Relaxed structures: IrCuAl4

One point defect at a time was put into IrCuAl4: Cu vacancy; Cu-on-Ir antisite; O interstitial. The perfect cell has 24 atoms. Its lattice was held, and the atoms relaxed.

IrCuAl4 (I422), relaxed in r2SCAN (VASP):
{"group": "I422", "cell": {"a": 6.025, "c": 4.957}, "sites": [["Al", "8j", 0.1621, 0.3379, 0.25], ["Cu", "2b", 0, 0, 0.5], ["Ir", "2a", 0, 0, 0]]}

A neutral Cu vacancy in IrCuAl4 (I422), 24-atom cell, relaxed in r2SCAN (VASP):
{"group": "I422", "cell": {"a": 8.521, "c": 9.915}, "sites": [["Al", "16k", 0.0838, 0.247, 0.6258], ["Al", "16k", 0.0896, 0.2499, 0.1239], ["Cu", "2a", 0, 0, 0], ["Cu", "4d", 0, 0.5, 0.25], ["Ir", "4c", 0, 0.5, 0], ["Ir", "4e", 0, 0, 0.2548]]}

A neutral Cu-on-Ir antisite in IrCuAl4 (I422), 24-atom cell, relaxed in r2SCAN (VASP):
{"group": "I422", "cell": {"a": 8.521, "c": 9.915}, "sites": [["Al", "16k", 0.0864, 0.2515, 0.8746], ["Al", "16k", 0.0898, 0.2479, 0.3736], ["Cu", "2a", 0, 0, 0], ["Cu", "4c", 0, 0.5, 0], ["Cu", "4e", 0, 0, 0.2407], ["Ir", "2b", 0, 0, 0.5], ["Ir", "4d", 0, 0.5, 0.25]]}

A neutral Cu-on-Ir antisite in IrCuAl4 (I422), 24-atom cell, relaxed in PBEsol (VASP):
{"group": "I422", "cell": {"a": 8.526, "c": 9.917}, "sites": [["Al", "16k", 0.0875, 0.2517, 0.8746], ["Al", "16k", 0.0897, 0.248, 0.3737], ["Cu", "2a", 0, 0, 0], ["Cu", "4c", 0, 0.5, 0], ["Cu", "4e", 0, 0, 0.2407], ["Ir", "2b", 0, 0, 0.5], ["Ir", "4d", 0, 0.5, 0.25]]}

A neutral O interstitial in IrCuAl4 (I422), 24-atom cell, relaxed in r2SCAN (VASP):
{"group": "F222", "cell": {"a": 9.915, "b": 12.05, "c": 12.05}, "sites": [["Al", "16k", 0.119, 0.1706, 0.3293], ["Al", "16k", 0.1203, 0.0769, 0.5787], ["Al", "16k", 0.126, 0.0832, 0.0826], ["Al", "16k", 0.1311, 0.1598, 0.8373], ["Cu", "8g", 0, 0, 0.2496], ["Cu", "8h", 0.25, 0.25, 0.0053], ["Ir", "8f", 0, 0.2493, 0], ["Ir", "8i", 0.25, 0.0065, 0.25], ["O", "4d", 0.25, 0.25, 0.75]]}

A neutral O interstitial in IrCuAl4 (I422), 24-atom cell, relaxed in PBEsol (VASP):
{"group": "F222", "cell": {"a": 9.917, "b": 12.058, "c": 12.058}, "sites": [["Al", "16k", 0.1192, 0.171, 0.3288], ["Al", "16k", 0.121, 0.0774, 0.5791], ["Al", "16k", 0.1264, 0.0826, 0.082], ["Al", "16k", 0.1298, 0.1602, 0.8371], ["Cu", "8g", 0, 0, 0.2497], ["Cu", "8h", 0.25, 0.25, 0.0052], ["Ir", "8f", 0, 0.2495, 0], ["Ir", "8i", 0.25, 0.0064, 0.25], ["O", "4d", 0.25, 0.25, 0.75]]}
